Crystal record: Na2Co2B2O7 (P-31c)

The starting structure is that of Na2Al2B2O7 (P-31c), with Al replaced by Co.

VASP relaxed the atoms and the lattice in PBE+U, with PBE PAW potentials (B, O, Na_pv, Co), a 520 eV cutoff, Gaussian smearing of 0.05 eV, U = 3.32 eV on Co d and 5×5×2 k-points along the computed cell's own vectors. r2SCAN was run once at that geometry, with no U, from the same starting spins. The spins are collinear and spin–orbit coupling is left out, so no moment has an orbital part. An atom's moment is the part within a sphere round it, so the atoms' moments needn't add up to the cell's. In a test, such moments on V to Ni lay typically 0.2 to 0.4 μB from measured ordered moments. In a test, a search of spin orders like the one below ended with antiparallel spins for three in four known antiferromagnets, and with parallel ones for seven in eight ferromagnets.

Computing times, on virtual CPUs of a shared Intel Xeon server
Method | k-points | Work | Runs | Total CPU time
PBE+U (VASP) | 5×5×2 | 1 cell of 26 atoms, relaxed | 11 | 5.4 h
r2SCAN (VASP) | 5×5×2 | 1 cell of 26 atoms, fixed geometry | 1 | 71 min
A total includes any relaxation, mostly from another method's geometry, and further runs for band edges, spin states, other properties or references, whose cells and meshes can differ.

The PBE+U formation energy is against the pure elements, each relaxed by the same method but with no U on Co. It includes the fitted corrections of Wang et al. (2021) that the Materials Project uses: −0.687 eV for each O and −1.638 eV for each Co. In a test on known compounds, such values lay typically 0.05 eV per atom from measured enthalpies, and over 0.18 in one case of ten. It doesn't show whether the crystal is stable against other compounds.

The crystal is trigonal (P-31c). Its 26-atom cell in JSON:
{"lattice_angstrom": [[5.0048, 0.0, 0.0], [-2.5024, 4.3342, 0.0], [0.0, 0.0, 15.3994]], "species": ["B", "B", "B", "B", "O", "O", "O", "O", "O", "O", "O", "O", "O", "O", "O", "O", "O", "O", "Na", "Na", "Na", "Na", "Co", "Co", "Co", "Co"], "fractional": [[0.6667, 0.3333, 0.8957], [0.3333, 0.6667, 0.3957], [0.3333, 0.6667, 0.1043], [0.6667, 0.3333, 0.6043], [0.944, 0.609, 0.8959], [0.391, 0.056, 0.6041], [0.944, 0.335, 0.6041], [0.335, 0.391, 0.3959], [0.056, 0.665, 0.3959], [0.665, 0.056, 0.8959], [0.609, 0.665, 0.1041], [0.056, 0.391, 0.1041], [0.335, 0.944, 0.1041], [0.665, 0.609, 0.6041], [0.391, 0.335, 0.8959], [0.609, 0.944, 0.3959], [0.6667, 0.3333, 0.25], [0.3333, 0.6667, 0.75], [0.0, 0.0, 0.25], [0.0, 0.0, 0.5], [0.0, 0.0, 0.0], [0.0, 0.0, 0.75], [0.3333, 0.6667, 0.6332], [0.6667, 0.3333, 0.1332], [0.3333, 0.6667, 0.8668], [0.6667, 0.3333, 0.3668]]}

Spin moments in μB, in the same order of atoms:
PBE+U: 0.02 0.02 0.02 0.02 0.16 0.16 0.16 0.16 0.16 0.16 0.16 0.16 0.16 0.16 0.16 0.16 0.58 0.58 0.00 0.00 0.00 0.00 3.02 3.02 3.02 3.02
r2SCAN: 0.02 0.02 0.02 0.02 0.18 0.18 0.18 0.18 0.18 0.18 0.18 0.18 0.18 0.18 0.18 0.18 0.59 0.59 0.00 0.00 0.00 0.00 3.00 3.00 3.00 3.00

Net spin moment of the 26-atom cell: PBE+U gives 16.00 μB, r2SCAN gives 15.99 μB
Formation energy: PBE+U gives −2.006 eV/atom
Volume: PBE+U gives 12.85 Å³ per atom

In PBE+U the state given has parallel spins, and a gap at the computed k-points. Its spins started with sizes of 4 μB on Co. The crystal was first relaxed from a start with parallel spins, and two other patterns of signs were then tried at that geometry. The first state is the one given. The nearest other had antiparallel spins that cancel, and lay within 1 meV per atom of Co of it, above or below. So small a difference leaves the true order open. The relaxation kept the symmetry of the atoms and their starting spins. Any distortions of under 0.02 Å were then averaged out.